Relaxed structures: MoSe2

In a sheet of MoSe2, a fraction x of the Se atoms was replaced by S. Every composition used one cell of 9 atoms with 6 of these sites, and the atoms and the in-plane lattice relaxed.

A sheet of Mo3Se5S, relaxed in PBE:
9
Lattice="0 5.7085 0 -4.9437 -2.8542 0 0 0 16.3193" pbc="T T F"
Se -1.648 -0.951 6.513
Se -3.296 1.903 6.513
Se 0 1.903 6.469
Mo -3.317 -1.891 8.179
Mo -1.627 0.964 8.179
Mo 0 3.781 8.179
S 0 1.903 9.689
Se -1.648 -0.951 9.858
Se -3.296 1.903 9.858
